Ga6Sb4AsP (Cm)

This crystal was derived from GaAs (F-43m) by replacing 66.7% of the As by Sb in an ordered pattern, then replacing 50% of the As by P in an ordered pattern.

Our DFT code relaxed the cell in r2SCAN, with our DFT code's soft PAW datasets, plane waves to 500 eV, Gaussian smearing of 0.02 eV. That geometry also served for the hybrid PBEsol0 (our DFT code). A copy was also relaxed with PBEsol (our DFT code) and the machine-learned potential PET-MAD-S 1.6.

Computing times, on virtual CPUs of a shared Intel Xeon (Granite Rapids) server
Method | k-points | One run
r2SCAN (our DFT code) | 4×5×5 | 4.1 min on 2 CPUs
r2SCAN (VASP) | 4×5×5 | not given
PBEsol (our DFT code) | 4×5×5 | 4.5 min on 1 CPU
r2SCAN+D3(BJ)-ATM (our DFT code) | 4×5×5 | 6.4 min on 1 CPU
PBEsol0 (our DFT code) | 2×3×3 | 4.1 min on 4 CPUs
PET-MAD-S 1.6 | n/a | under 1 s on 1 CPU
One run is the wall time to compute the 12-atom cell from scratch, at fixed geometry with those k-points, plus any analysis of its bands, orbitals and charges, which differs between methods.

The formation energy's elemental references include orthorhombic P.

The crystal is monoclinic (Cm). Its primitive cell in extended XYZ format, in Å:
12
Lattice="-5.9354 -2.9711 2.9711 5.9349 -2.9705 2.9705 2.9674 2.9683 5.9388" pbc="T T T"
Ga 2.875 -0.122 8.787
Ga 2.896 2.888 5.862
Ga 2.896 0.076 3.05
Ga 2.875 -2.849 6.06
Ga 0.156 -0.04 5.978
Ga 0.161 -2.933 8.872
Sb 4.457 -1.491 10.391
Sb 4.456 1.462 7.404
Sb -1.477 -1.483 4.459
Sb 4.456 -1.466 4.476
P 1.483 -1.487 7.425
As 1.47 1.484 4.454

Band gap (eV): r2SCAN gives 0.44, PBEsol0 gives 1.33, PBEsol gives 0.04
Formation energy (eV/atom): r2SCAN gives −0.290, PBEsol gives −0.177, PET-MAD-S 1.6 gives −0.289
Volume per atom (Å³): r2SCAN gives 26.18, PBEsol gives 25.93, PET-MAD-S 1.6 gives 26.22
Bulk modulus (GPa): PET-MAD-S 1.6 gives 55
Harmonic-mean electron mass (m_e): r2SCAN gives 0.039
Harmonic-mean hole mass (m_e): r2SCAN gives 0.08

In r2SCAN the gap is direct in this ordered cell.

At 0 K, PET-MAD-S 1.6 finds no imaginary vibration at the zone centre.